Computed properties of Ta3W2Ru (Cmmm)

Ta3W2Ru was derived from Ta3W2Mo (Cmmm) by replacing Mo by Ru.

PBEsol: plane-wave DFT (GPAW), gave the structure
PET-OMat-S: machine-learned potential, relaxed for itself
r2SCAN: meta-GGA DFT (VASP), at the PBEsol geometry

Computing times, on virtual CPUs of a shared Intel Xeon server
Method | k-points | One run
PBEsol (GPAW) | 7×7×5 | 4.3 min on 8 CPUs
r2SCAN (VASP) | 7×7×5 | not given
PET-OMat-S | n/a | under 1 s on 1 CPU
One run is the wall time to compute the 12-atom cell from scratch, at fixed geometry with those k-points, plus any analysis of its bands, orbitals and charges, which differs between methods.

The density of states is a broadened average over interpolated bands, and can be 20% or more from the value at the Fermi level itself.

data_Ta3W2Ru
_symmetry_space_group_name_H-M 'Cmmm'
_symmetry_Int_Tables_number 65
_cell_length_a 4.511
_cell_length_b 13.528
_cell_length_c 6.375
_cell_angle_alpha 90
_cell_angle_beta 90
_cell_angle_gamma 90
loop_
_atom_site_label
_atom_site_fract_x
_atom_site_fract_y
_atom_site_fract_z
Ru1 0 0.1676 0.5
Ta1 0 0 0.2506
Ta2 0 0.3329 0.2506
W1 0 0.5 0
W2 0 0.5 0.5
W3 0 0.1672 0

Formation energy (eV/atom): PBEsol gives −0.220, PET-OMat-S gives −0.238
Volume per atom (Å³): PBEsol gives 16.21, PET-OMat-S gives 16.70
Bulk modulus (GPa): PET-OMat-S gives 246
Density of states within 0.4 eV of E_F (states/eV per atom): PBEsol gives 0.51, r2SCAN gives 0.46

It has no band gap in PBEsol, and the states at the Fermi level are mainly W d and Ta d.

At 0 K, PET-OMat-S finds no imaginary vibration in a supercell of 24 atoms.